Relaxed structures: GaAl4N5

Films of GaAl4N5 with (001) faces were cut to different thicknesses. Each has the bulk's composition, and bare surfaces. Indices refer to the conventional cell of the ordered crystal (Immm). On the cubic axes of the simpler crystal in which Al and Ga aren't told apart, (001) is of the type {110}. The in-plane lattice was held at the bulk's, and all atoms relaxed.

The (001) surface of GaAl4N5 (Immm), 7.2 Å film, relaxed in HSE06:
10
Lattice="4.0684 0 0 0 2.8765 0 0 0 18.8134" pbc="T T F"
Al 0 1.438 6.639
N 2.034 1.438 6.562
N 0 0 7.882
Al 2.034 0 7.851
Ga 0 1.438 9.407
N 2.034 1.438 9.407
N 0 0 10.932
Al 2.034 0 10.962
Al 0 1.438 12.175
N 2.034 1.438 12.252

The (001) surface of GaAl4N5 (Immm), 7.2 Å film, relaxed in PBEsol:
10
Lattice="4.082 0 0 0 2.8867 0 0 0 18.8134" pbc="T T F"
Al 0 1.443 6.617
N 2.041 1.443 6.558
N 0 0 7.88
Al 2.041 0 7.852
Ga 0 1.443 9.407
N 2.041 1.443 9.407
N 0 0 10.934
Al 2.041 0 10.961
Al 0 1.443 12.197
N 2.041 1.443 12.256

The (001) surface of GaAl4N5 (Immm), 7.2 Å film, relaxed in r2SCAN:
10
Lattice="4.0758 0 0 0 2.882 0 0 0 18.8134" pbc="T T F"
Al 0 1.441 6.63
N 2.038 1.441 6.565
Al 2.038 0 7.849
N 0 0 7.879
Ga 0 1.441 9.407
N 2.038 1.441 9.407
N 0 0 10.934
Al 2.038 0 10.964
Al 0 1.441 12.184
N 2.038 1.441 12.248

The (001) surface of GaAl4N5 (Immm), 14.4 Å film, relaxed in HSE06:
20
Lattice="4.0684 0 0 0 2.8765 0 0 0 26.0352" pbc="T T F"
N 2.034 1.438 6.571
Al 0 1.438 6.66
Al 2.034 0 7.838
N 0 0 7.888
N 2.034 1.438 9.434
Ga 0 1.438 9.457
N 0 0 10.912
Al 2.034 0 10.855
Al 0 1.438 12.328
N 2.034 1.438 12.301
N 0 0 13.735
Al 2.034 0 13.707
N 2.034 1.438 15.123
Al 0 1.438 15.18
N 0 0 16.602
Ga 2.034 0 16.578
N 2.034 1.438 18.147
Al 0 1.438 18.197
Al 2.034 0 19.375
N 0 0 19.464

The (001) surface of GaAl4N5 (Immm), 14.4 Å film, relaxed in PBEsol:
20
Lattice="4.082 0 0 0 2.8867 0 0 0 26.0352" pbc="T T F"
Al 0 1.443 6.626
N 2.041 1.443 6.556
Al 2.041 0 7.829
N 0 0 7.875
Ga 0 1.443 9.442
N 2.041 1.443 9.421
Al 2.041 0 10.847
N 0 0 10.905
Al 0 1.443 12.325
N 2.041 1.443 12.298
N 0 0 13.737
Al 2.041 0 13.71
N 2.041 1.443 15.13
Al 0 1.443 15.188
N 0 0 16.614
Ga 2.041 0 16.593
Al 0 1.443 18.206
N 2.041 1.443 18.16
Al 2.041 0 19.409
N 0 0 19.48

The (001) surface of GaAl4N5 (Immm), 14.4 Å film, relaxed in r2SCAN:
20
Lattice="4.0758 0 0 0 2.882 0 0 0 26.0352" pbc="T T F"
Al 0 1.441 6.644
N 2.038 1.441 6.567
Al 2.038 0 7.829
N 0 0 7.879
Ga 0 1.441 9.45
N 2.038 1.441 9.428
N 0 0 10.908
Al 2.038 0 10.85
Al 0 1.441 12.326
N 2.038 1.441 12.3
N 0 0 13.736
Al 2.038 0 13.709
N 2.038 1.441 15.127
Al 0 1.441 15.185
N 0 0 16.607
Ga 2.038 0 16.585
Al 0 1.441 18.206
N 2.038 1.441 18.156
Al 2.038 0 19.391
N 0 0 19.468

The (001) surface of GaAl4N5 (Immm), 21.7 Å film, relaxed in HSE06:
30
Lattice="4.0684 0 0 0 2.8765 0 0 0 33.257" pbc="T T F"
N 2.034 1.438 6.584
Al 0 1.438 6.673
N 0 0 7.901
Al 2.034 0 7.852
N 2.034 1.438 9.446
Ga 0 1.438 9.469
N 0 0 10.925
Al 2.034 0 10.87
Al 0 1.438 12.336
N 2.034 1.438 12.312
Al 2.034 0 13.729
N 0 0 13.75
N 2.034 1.438 15.132
Al 0 1.438 15.172
N 0 0 16.628
Ga 2.034 0 16.628
Al 0 1.438 18.085
N 2.034 1.438 18.125
N 0 0 19.507
Al 2.034 0 19.528
Al 0 1.438 20.921
N 2.034 1.438 20.945
N 0 0 22.332
Al 2.034 0 22.387
Ga 0 1.438 23.788
N 2.034 1.438 23.811
N 0 0 25.356
Al 2.034 0 25.405
Al 0 1.438 26.584
N 2.034 1.438 26.673

The (001) surface of GaAl4N5 (Immm), 21.7 Å film, relaxed in PBEsol:
30
Lattice="4.082 0 0 0 2.8867 0 0 0 33.257" pbc="T T F"
Al 0 1.443 6.626
N 2.041 1.443 6.557
Al 2.041 0 7.83
N 0 0 7.877
Ga 0 1.443 9.441
N 2.041 1.443 9.422
Al 2.041 0 10.849
N 0 0 10.907
Al 0 1.443 12.321
N 2.041 1.443 12.298
N 0 0 13.74
Al 2.041 0 13.718
N 2.041 1.443 15.127
Al 0 1.443 15.169
N 0 0 16.628
Ga 2.041 0 16.628
Al 0 1.443 18.088
N 2.041 1.443 18.13
N 0 0 19.517
Al 2.041 0 19.539
Al 0 1.443 20.936
N 2.041 1.443 20.959
N 0 0 22.35
Al 2.041 0 22.408
Ga 0 1.443 23.816
N 2.041 1.443 23.835
N 0 0 25.38
Al 2.041 0 25.427
Al 0 1.443 26.631
N 2.041 1.443 26.7

The (001) surface of GaAl4N5 (Immm), 21.7 Å film, relaxed in r2SCAN:
30
Lattice="4.0758 0 0 0 2.882 0 0 0 33.257" pbc="T T F"
Al 0 1.441 6.65
N 2.038 1.441 6.573
Al 2.038 0 7.835
N 0 0 7.885
N 2.038 1.441 9.433
Ga 0 1.441 9.455
N 0 0 10.915
Al 2.038 0 10.858
Al 0 1.441 12.328
N 2.038 1.441 12.304
N 0 0 13.744
Al 2.038 0 13.723
N 2.038 1.441 15.129
Al 0 1.441 15.17
N 0 0 16.628
Ga 2.038 0 16.628
Al 0 1.441 18.087
N 2.038 1.441 18.128
N 0 0 19.513
Al 2.038 0 19.534
Al 0 1.441 20.929
N 2.038 1.441 20.953
N 0 0 22.342
Al 2.038 0 22.399
Ga 0 1.441 23.802
N 2.038 1.441 23.824
N 0 0 25.372
Al 2.038 0 25.421
Al 0 1.441 26.607
N 2.038 1.441 26.683
